Relaxed structures: Na5MoNO4

In Na5MoNO4, one N atom in 4 was replaced by Ge or As. All runs used one cell of 44 atoms, in which the atoms and the lattice relaxed.

Na5MoNO4 (Cmcm), relaxed in r2SCAN:
{"group": "Cmcm", "cell": {"a": 9.765, "b": 5.772, "c": 10.647}, "sites": [["Mo", "4c", 0, 0.2917, 0.75], ["N", "4c", 0, 0.407, 0.25], ["Na", "4a", 0, 0, 0], ["Na", "8e", 0.1905, 0.5, 0], ["Na", "8g", 0.1883, 0.142, 0.25], ["O", "16h", 0.1377, 0.1957, 0.6274]]}

Na5MoNO4 (Cmcm), relaxed in r2SCAN+D3(BJ)-ATM:
{"group": "Cmcm", "cell": {"a": 9.724, "b": 5.745, "c": 10.596}, "sites": [["Mo", "4c", 0, 0.2921, 0.75], ["N", "4c", 0, 0.4052, 0.25], ["Na", "4a", 0, 0, 0], ["Na", "8e", 0.1904, 0.5, 0], ["Na", "8g", 0.1882, 0.1418, 0.25], ["O", "16h", 0.1381, 0.1956, 0.6271]]}

Ge substituting for N in Na5MoNO4 (Cmcm), 1 in 4, spin-polarized, relaxed in r2SCAN:
{"group": "Imm2", "cell": {"a": 9.787, "b": 21.233, "c": 5.967}, "sites": [["Ge", "2b", 0, 0.5, 0.3458], ["Mo", "2a", 0, 0, 0.7125], ["Mo", "2b", 0, 0.5, 0.7433], ["Mo", "4d", 0, 0.2479, 0.2909], ["N", "2a", 0, 0, 0.4189], ["N", "4d", 0, 0.2439, 0.5833], ["Na", "4c", 0.1895, 0, 0.1263], ["Na", "4c", 0.2253, 0.5, 0.0846], ["Na", "4d", 0, 0.1249, 0.0001], ["Na", "4d", 0, 0.3807, 0.0391], ["Na", "8e", 0.1857, 0.3753, 0.503], ["Na", "8e", 0.1858, 0.2506, 0.8581], ["Na", "8e", 0.1868, 0.13, 0.5106], ["O", "8e", 0.1363, 0.0617, 0.8044], ["O", "8e", 0.1374, 0.3097, 0.2022], ["O", "8e", 0.1381, 0.1873, 0.1933], ["O", "8e", 0.1386, 0.4383, 0.8113]]}

Ge substituting for N in Na5MoNO4 (Cmcm), 1 in 4, spin-polarized, relaxed in PBEsol:
{"group": "Imm2", "cell": {"a": 9.808, "b": 21.248, "c": 5.968}, "sites": [["Ge", "2b", 0, 0.5, 0.6554], ["Mo", "2a", 0, 0, 0.2879], ["Mo", "2b", 0, 0.5, 0.2567], ["Mo", "4d", 0, 0.2478, 0.7088], ["N", "2a", 0, 0, 0.5824], ["N", "4d", 0, 0.244, 0.4155], ["Na", "4c", 0.1903, 0, 0.8755], ["Na", "4c", 0.2253, 0.5, 0.9155], ["Na", "4d", 0, 0.1243, 0.9974], ["Na", "4d", 0, 0.3803, 0.962], ["Na", "8e", 0.185, 0.2504, 0.1426], ["Na", "8e", 0.1853, 0.3752, 0.4974], ["Na", "8e", 0.1859, 0.13, 0.4887], ["O", "8e", 0.1358, 0.0617, 0.1964], ["O", "8e", 0.1369, 0.3096, 0.7968], ["O", "8e", 0.1375, 0.4382, 0.1894], ["O", "8e", 0.1377, 0.1873, 0.8057]]}

Ge substituting for N in Na5MoNO4 (Cmcm), 1 in 4, spin-polarized, relaxed in r2SCAN+D3(BJ)-ATM:
{"group": "Imm2", "cell": {"a": 9.741, "b": 21.121, "c": 5.939}, "sites": [["Ge", "2b", 0, 0.5, 0.3445], ["Mo", "2a", 0, 0, 0.7124], ["Mo", "2b", 0, 0.5, 0.7429], ["Mo", "4d", 0, 0.2479, 0.2914], ["N", "2a", 0, 0, 0.4174], ["N", "4d", 0, 0.2438, 0.5851], ["Na", "4c", 0.189, 0, 0.1268], ["Na", "4c", 0.2254, 0.5, 0.0842], ["Na", "4d", 0, 0.1251, 0.9993], ["Na", "4d", 0, 0.3806, 0.0386], ["Na", "8e", 0.1855, 0.2506, 0.8585], ["Na", "8e", 0.1857, 0.3752, 0.503], ["Na", "8e", 0.1868, 0.1299, 0.5104], ["O", "8e", 0.1368, 0.0619, 0.8047], ["O", "8e", 0.1379, 0.3099, 0.2021], ["O", "8e", 0.1386, 0.1871, 0.1931], ["O", "8e", 0.1392, 0.438, 0.8112]]}

Ge substituting for N in Na5MoNO4 (Cmcm), 1 in 4, spin-polarized, relaxed in HSE06:
{"group": "Imm2", "cell": {"a": 9.835, "b": 21.303, "c": 5.968}, "sites": [["Ge", "2b", 0, 0.5, 0.3451], ["Mo", "2a", 0, 0, 0.7112], ["Mo", "2b", 0, 0.5, 0.7431], ["Mo", "4d", 0, 0.2479, 0.2915], ["N", "2a", 0, 0, 0.421], ["N", "4d", 0, 0.2448, 0.5806], ["Na", "4c", 0.1907, 0, 0.1237], ["Na", "4c", 0.2253, 0.5, 0.0845], ["Na", "4d", 0, 0.1242, 0.003], ["Na", "4d", 0, 0.3806, 0.0401], ["Na", "8e", 0.1853, 0.3752, 0.5024], ["Na", "8e", 0.1862, 0.2504, 0.858], ["Na", "8e", 0.1879, 0.13, 0.5114], ["O", "8e", 0.1347, 0.0613, 0.8025], ["O", "8e", 0.1361, 0.3091, 0.2029], ["O", "8e", 0.1366, 0.439, 0.8103], ["O", "8e", 0.1366, 0.1875, 0.1958]]}

As substituting for N in Na5MoNO4 (Cmcm), 1 in 4, relaxed in r2SCAN:
{"group": "Imm2", "cell": {"a": 9.825, "b": 21.18, "c": 5.938}, "sites": [["As", "2b", 0, 0.5, 0.6533], ["Mo", "2a", 0, 0, 0.2903], ["Mo", "2b", 0, 0.5, 0.2647], ["Mo", "4d", 0, 0.2479, 0.7081], ["N", "2a", 0, 0, 0.5854], ["N", "4d", 0, 0.2432, 0.4147], ["Na", "4c", 0.1923, 0, 0.878], ["Na", "4c", 0.2238, 0.5, 0.9108], ["Na", "4d", 0, 0.1245, 0.9992], ["Na", "4d", 0, 0.3812, 0.9577], ["Na", "8e", 0.1859, 0.13, 0.4891], ["Na", "8e", 0.186, 0.2506, 0.1414], ["Na", "8e", 0.1877, 0.3764, 0.4989], ["O", "8e", 0.1354, 0.0619, 0.1975], ["O", "8e", 0.1358, 0.4385, 0.1875], ["O", "8e", 0.137, 0.31, 0.7961], ["O", "8e", 0.1378, 0.1873, 0.8069]]}

As substituting for N in Na5MoNO4 (Cmcm), 1 in 4, relaxed in PBEsol:
{"group": "Imm2", "cell": {"a": 9.832, "b": 21.184, "c": 5.953}, "sites": [["As", "2b", 0, 0.5, 0.6532], ["Mo", "2a", 0, 0, 0.29], ["Mo", "2b", 0, 0.5, 0.2643], ["Mo", "4d", 0, 0.2478, 0.7084], ["N", "2a", 0, 0, 0.5853], ["N", "4d", 0, 0.2432, 0.4147], ["Na", "4c", 0.1914, 0, 0.8773], ["Na", "4c", 0.2232, 0.5, 0.9101], ["Na", "4d", 0, 0.1244, 0.9989], ["Na", "4d", 0, 0.3812, 0.9573], ["Na", "8e", 0.1851, 0.1301, 0.489], ["Na", "8e", 0.1852, 0.2505, 0.1426], ["Na", "8e", 0.1858, 0.3764, 0.4992], ["O", "8e", 0.1352, 0.0618, 0.1979], ["O", "8e", 0.1354, 0.4385, 0.1879], ["O", "8e", 0.1366, 0.3099, 0.7957], ["O", "8e", 0.1375, 0.1873, 0.8063]]}

As substituting for N in Na5MoNO4 (Cmcm), 1 in 4, relaxed in r2SCAN+D3(BJ)-ATM:
{"group": "Imm2", "cell": {"a": 9.782, "b": 21.068, "c": 5.909}, "sites": [["As", "2b", 0, 0.5, 0.3454], ["Mo", "2a", 0, 0, 0.7095], ["Mo", "2b", 0, 0.5, 0.7349], ["Mo", "4d", 0, 0.2478, 0.2924], ["N", "2a", 0, 0, 0.4129], ["N", "4d", 0, 0.2432, 0.5872], ["Na", "4c", 0.1917, 0, 0.1227], ["Na", "4c", 0.2239, 0.5, 0.0889], ["Na", "4d", 0, 0.1247, 0.9998], ["Na", "4d", 0, 0.3811, 0.042], ["Na", "8e", 0.1858, 0.2506, 0.859], ["Na", "8e", 0.1866, 0.1299, 0.5105], ["Na", "8e", 0.1875, 0.3764, 0.5012], ["O", "8e", 0.1359, 0.0621, 0.8027], ["O", "8e", 0.1364, 0.4382, 0.8125], ["O", "8e", 0.1374, 0.3102, 0.2037], ["O", "8e", 0.1383, 0.1871, 0.1931]]}

As substituting for N in Na5MoNO4 (Cmcm), 1 in 4, relaxed in HSE06:
{"group": "Imm2", "cell": {"a": 9.87, "b": 21.239, "c": 5.943}, "sites": [["As", "2b", 0, 0.5, 0.6529], ["Mo", "2a", 0, 0, 0.2913], ["Mo", "2b", 0, 0.5, 0.2655], ["Mo", "4d", 0, 0.2479, 0.7075], ["N", "2a", 0, 0, 0.5828], ["N", "4d", 0, 0.2442, 0.4175], ["Na", "4c", 0.1937, 0, 0.8807], ["Na", "4c", 0.2234, 0.5, 0.9104], ["Na", "4d", 0, 0.1239, 0.9963], ["Na", "4d", 0, 0.3811, 0.9573], ["Na", "8e", 0.1864, 0.2504, 0.1414], ["Na", "8e", 0.1869, 0.13, 0.4885], ["Na", "8e", 0.1871, 0.3764, 0.4995], ["O", "8e", 0.1339, 0.4391, 0.1887], ["O", "8e", 0.134, 0.0615, 0.1993], ["O", "8e", 0.1357, 0.3096, 0.7953], ["O", "8e", 0.1364, 0.1876, 0.8042]]}
